Orthorhombic W3Ge2Si4 from first principles

The starting structure is that of WSi2 (I4/mmm), with 1/3 of the Si replaced by Ge in one ordered arrangement.

How was it computed?
Structure relaxed by PBEsol in the program GPAW. Relaxed separately: the machine-learned potential SevenNet-0.

Computing times, on virtual CPUs of a shared server
Method | k-points | One run
PBEsol (GPAW) | 8×8×8 | 3.1 min on 4 CPUs
SevenNet-0 | n/a | under 1 s on 1 CPU
One run is the wall time to compute the 9-atom cell from scratch, at fixed geometry with those k-points, plus any analysis of its bands, orbitals and charges, which differs between methods.

The density of states is a broadened average over interpolated bands, and can be 20% or more from the value at the Fermi level itself.

What does the calculation predict?
Property | Method and value
Formation energy (eV/atom) | PBEsol gives −0.286, SevenNet-0 gives −0.264
Volume per atom (Å³) | PBEsol gives 13.92, SevenNet-0 gives 14.25
Bulk modulus (GPa) | SevenNet-0 gives 189
Density of states at E_F (states/eV per atom) | PBEsol gives 0.12

It has no band gap in PBEsol, and the states at the Fermi level are mainly W d.

What is known of its stability?
At 0 K, SevenNet-0 finds no imaginary vibration in a supercell of 72 atoms.

Where are the atoms?
The crystal is orthorhombic (Fmm2). Its primitive cell in POSCAR format:
W3Ge2Si4
1.0
-2.292 0 -3.9738
2.292 0 -3.9738
-2.292 -6.8768 0
Si Ge W
4 2 3
Direct
0.6614 0.3325 0.6712
0.3325 0.6614 0.3288
0.6698 0.6698 0
0.9968 0.9968 0
0.334 0.9997 0.6657
0.9997 0.334 0.3343
0.9998 0.6688 0.669
0.6688 0.9998 0.331
0.3371 0.3371 0